Crystal record: Mg4Fe6O13 (Fmm2)

The starting structure is that of Ca4Al6O13 (I-43m), with Al replaced by Fe, and Ca replaced by Mg.

Method
VASP relaxed the atoms and the lattice in PBE+U, with PBE PAW potentials (O, Mg, Fe_pv), a 520 eV cutoff, Gaussian smearing of 0.05 eV, U = 5.3 eV on Fe d and 4×4×4 k-points along the computed cell's own vectors. r2SCAN was run once at that geometry, with no U, from the same starting spins. The spins are collinear and spin–orbit coupling is left out, so no moment has an orbital part. An atom's moment is the part within a sphere round it, so the atoms' moments needn't add up to the cell's. In a test, such moments on V to Ni lay typically 0.2 to 0.4 μB from measured ordered moments. In a test, a search of spin orders like the one below ended with antiparallel spins for three in four known antiferromagnets, and with parallel ones for seven in eight ferromagnets.

Computing times, on virtual CPUs of a shared Intel Xeon server
Method | k-points | Work | Runs | Total CPU time
PBE+U (VASP) | 4×4×4 | 1 cell of 23 atoms, relaxed | 6 | 2.3 h
r2SCAN (VASP) | 4×4×4 | 1 cell of 23 atoms, fixed geometry | 1 | 52 min
A total includes any relaxation, mostly from another method's geometry, and further runs for band edges, spin states, other properties or references, whose cells and meshes can differ.

The relaxed crystal lies within 0.1 Å of the higher symmetry I-43m. In a test of crystals so near a higher symmetry, about one in twenty had stopped over 1 meV per atom short of its minimum. The PBE+U formation energy is against the pure elements, each relaxed by the same method but with no U on Fe. It includes the fitted corrections of Wang et al. (2021) that the Materials Project uses: −0.687 eV for each O and −2.256 eV for each Fe. In a test on known compounds, such values lay typically 0.05 eV per atom from measured enthalpies, and over 0.18 in one case of ten. It doesn't show whether the crystal is stable against other compounds.

Structure
The crystal is orthorhombic (Fmm2). Its 23-atom cell in POSCAR format:
Mg4Fe6O13
1.0
-4.3274 4.3274 4.3174
4.3274 -4.3274 4.3174
4.3324 4.3324 -4.3174
O Mg Fe
13 4 6
Direct
0.0006 0.0006 0
0.4962 0.2507 0.4972
0.7519 0.2459 0.2463
0.2465 0.2465 0.7506
0.7525 0.5044 0
0.9996 0.5056 0.7537
0.999 0.7535 0.5028
0.2507 0.4962 0.4972
0.4959 0.4959 0.2494
0.5044 0.7525 0
0.2459 0.7519 0.2463
0.5056 0.9996 0.7537
0.7535 0.999 0.5028
0.0004 0.7163 0
0.7163 0.0004 0
0.9994 0.9994 0.7165
0.2829 0.2829 0.2835
0.7486 0.2486 0.5
0.7496 0.5008 0.2497
0.2511 0.4999 0.7503
0.5008 0.7496 0.2497
0.4999 0.2511 0.7503
0.2486 0.7486 0.5

Spin moments in μB, in the same order of atoms:
PBE+U: 0.00 0.00 0.24 0.00 0.00 0.24 0.00 0.00 0.00 0.00 −0.24 −0.24 0.00 0.00 0.00 0.00 0.00 4.20 4.18 4.18 −4.18 −4.18 −4.20
r2SCAN: 0.00 0.00 0.32 0.00 0.00 0.32 0.00 0.00 0.00 0.00 −0.32 −0.32 0.00 0.00 0.00 0.00 0.00 3.96 3.92 3.92 −3.92 −3.92 −3.96

Results
Net spin moment of the 23-atom cell: PBE+U gives 0.00 μB, r2SCAN gives 0.00 μB
Formation energy: PBE+U gives −2.058 eV/atom
Volume: PBE+U gives 14.08 Å³ per atom

In PBE+U the state given has antiparallel spins that cancel, and a gap at the computed k-points. Its spins started with sizes of 5 μB on Fe. The crystal was first relaxed from a start with parallel spins, and two other patterns of signs were then tried at that geometry. The lower lay 144 meV per atom of Fe below the first state, so it was relaxed in its turn and is the one given. The first had parallel spins, with a net moment of 30.00 μB for this cell. An order that wasn't tried may lie lower. The relaxation kept the symmetry of the atoms and their starting spins. Any distortions of under 0.02 Å were then averaged out. The crystal started in the space group I-43m and ended in Fmm2. That change may belong to this one state at 0 K, and need not be seen in a sample.